Relaxed structures: TaCr3Al2C2

One point defect at a time was put into TaCr3Al2C2: C vacancy (next to 3 Cr and 3 Ta); O interstitial. The perfect cell has 32 atoms. Its lattice was held, and the atoms relaxed.

A neutral C vacancy (next to 3 Cr and 3 Ta) in TaCr3Al2C2 (P3m1), 32-atom cell, relaxed in r2SCAN:
{"group": "P3m1", "cell": {"a": 5.809, "c": 12.936}, "sites": [["Al", "1b", "1/3", "2/3", 0.8234], ["Al", "1c", "2/3", "1/3", 0.3406], ["Al", "3d", 0.1653, 0.3307, 0.3453], ["Al", "3d", 0.3339, 0.1669, 0.8222], ["C", "1a", 0, 0, 0.5845], ["C", "3d", 0.5001, 0.0002, 0.5842], ["C", "3d", 0.5014, 0.0028, 0.1085], ["Cr", "1b", "1/3", "2/3", 0.1832], ["Cr", "1b", "1/3", "2/3", 0.5045], ["Cr", "1c", "2/3", "1/3", 0.6646], ["Cr", "3d", 0.1669, 0.3338, 0.6649], ["Cr", "3d", 0.3041, 0.1521, 0.1776], ["Cr", "3d", 0.3325, 0.1663, 0.5042], ["Ta", "1c", "2/3", "1/3", 0.0049], ["Ta", "3d", 0.1655, 0.331, 0.002]]}

A neutral C vacancy (next to 3 Cr and 3 Ta) in TaCr3Al2C2 (P3m1), 32-atom cell, relaxed in PBEsol:
{"group": "P3m1", "cell": {"a": 5.792, "c": 12.879}, "sites": [["Al", "1b", "1/3", "2/3", 0.8235], ["Al", "1c", "2/3", "1/3", 0.3399], ["Al", "3d", 0.1658, 0.3315, 0.3448], ["Al", "3d", 0.3336, 0.1668, 0.8222], ["C", "1a", 0, 0, 0.5842], ["C", "3d", 0.5001, 0.0002, 0.584], ["C", "3d", 0.5011, 0.0022, 0.1083], ["Cr", "1b", "1/3", "2/3", 0.1832], ["Cr", "1b", "1/3", "2/3", 0.5048], ["Cr", "1c", "2/3", "1/3", 0.6639], ["Cr", "3d", 0.1668, 0.3336, 0.6642], ["Cr", "3d", 0.3118, 0.1559, 0.1791], ["Cr", "3d", 0.3325, 0.1662, 0.5042], ["Ta", "1c", "2/3", "1/3", 0.0054], ["Ta", "3d", 0.1654, 0.3307, 0.0026]]}

A neutral C vacancy (next to 3 Cr and 3 Ta) in TaCr3Al2C2 (P3m1), 32-atom cell, relaxed in r2SCAN+rVV10:
{"group": "P3m1", "cell": {"a": 5.796, "c": 12.919}, "sites": [["Al", "1b", "1/3", "2/3", 0.8234], ["Al", "1c", "2/3", "1/3", 0.3406], ["Al", "3d", 0.1654, 0.3308, 0.3453], ["Al", "3d", 0.3338, 0.1669, 0.8222], ["C", "1a", 0, 0, 0.5844], ["C", "3d", 0.5001, 0.0002, 0.5842], ["C", "3d", 0.5014, 0.0028, 0.1086], ["Cr", "1b", "1/3", "2/3", 0.1834], ["Cr", "1b", "1/3", "2/3", 0.5043], ["Cr", "1c", "2/3", "1/3", 0.6647], ["Cr", "3d", 0.1669, 0.3337, 0.665], ["Cr", "3d", 0.304, 0.152, 0.1778], ["Cr", "3d", 0.3326, 0.1663, 0.504], ["Ta", "1c", "2/3", "1/3", 0.0046], ["Ta", "3d", 0.1655, 0.331, 0.0019]]}

A neutral O interstitial in TaCr3Al2C2 (P3m1), 32-atom cell, relaxed in r2SCAN:
{"group": "P3m1", "cell": {"a": 5.809, "c": 12.936}, "sites": [["Al", "1b", "1/3", "2/3", 0.8196], ["Al", "1c", "2/3", "1/3", 0.3457], ["Al", "3d", 0.1651, 0.3303, 0.3456], ["Al", "3d", 0.3429, 0.1715, 0.8183], ["C", "1a", 0, 0, 0.1097], ["C", "1a", 0, 0, 0.5846], ["C", "3d", 0.0004, 0.5002, 0.5823], ["C", "3d", 0.0026, 0.5013, 0.11], ["Cr", "1b", "1/3", "2/3", 0.1901], ["Cr", "1b", "1/3", "2/3", 0.5022], ["Cr", "1c", "2/3", "1/3", 0.6601], ["Cr", "3d", 0.1683, 0.3365, 0.6626], ["Cr", "3d", 0.3317, 0.1659, 0.5031], ["Cr", "3d", 0.3335, 0.1668, 0.1853], ["O", "1a", 0, 0, 0.8976], ["Ta", "1c", "2/3", "1/3", 0.0031], ["Ta", "3d", 0.1681, 0.3362, 0.0053]]}

A neutral O interstitial in TaCr3Al2C2 (P3m1), 32-atom cell, relaxed in PBEsol:
{"group": "P3m1", "cell": {"a": 5.792, "c": 12.879}, "sites": [["Al", "1b", "1/3", "2/3", 0.8199], ["Al", "1c", "2/3", "1/3", 0.3458], ["Al", "3d", 0.1654, 0.3309, 0.3454], ["Al", "3d", 0.3443, 0.1721, 0.8179], ["C", "1a", 0, 0, 0.11], ["C", "1a", 0, 0, 0.5847], ["C", "3d", 0.0007, 0.5003, 0.5822], ["C", "3d", 0.0024, 0.5012, 0.1097], ["Cr", "1b", "1/3", "2/3", 0.1893], ["Cr", "1b", "1/3", "2/3", 0.5027], ["Cr", "1c", "2/3", "1/3", 0.6595], ["Cr", "3d", 0.1683, 0.3365, 0.6623], ["Cr", "3d", 0.3315, 0.1657, 0.5034], ["Cr", "3d", 0.3339, 0.167, 0.1853], ["O", "1a", 0, 0, 0.8985], ["Ta", "1c", "2/3", "1/3", 0.0038], ["Ta", "3d", 0.1678, 0.3355, 0.0056]]}

A neutral O interstitial in TaCr3Al2C2 (P3m1), 32-atom cell, relaxed in r2SCAN+rVV10:
{"group": "P3m1", "cell": {"a": 5.796, "c": 12.919}, "sites": [["Al", "1b", "1/3", "2/3", 0.8197], ["Al", "1c", "2/3", "1/3", 0.3457], ["Al", "3d", 0.1652, 0.3303, 0.3456], ["Al", "3d", 0.343, 0.1715, 0.8183], ["C", "1a", 0, 0, 0.1097], ["C", "1a", 0, 0, 0.5846], ["C", "3d", 0.0005, 0.5002, 0.5823], ["C", "3d", 0.0026, 0.5013, 0.11], ["Cr", "1b", "1/3", "2/3", 0.1902], ["Cr", "1b", "1/3", "2/3", 0.502], ["Cr", "1c", "2/3", "1/3", 0.6603], ["Cr", "3d", 0.1682, 0.3365, 0.6628], ["Cr", "3d", 0.3318, 0.1659, 0.503], ["Cr", "3d", 0.3335, 0.1667, 0.1854], ["O", "1a", 0, 0, 0.8975], ["Ta", "1c", "2/3", "1/3", 0.003], ["Ta", "3d", 0.1681, 0.3362, 0.0051]]}
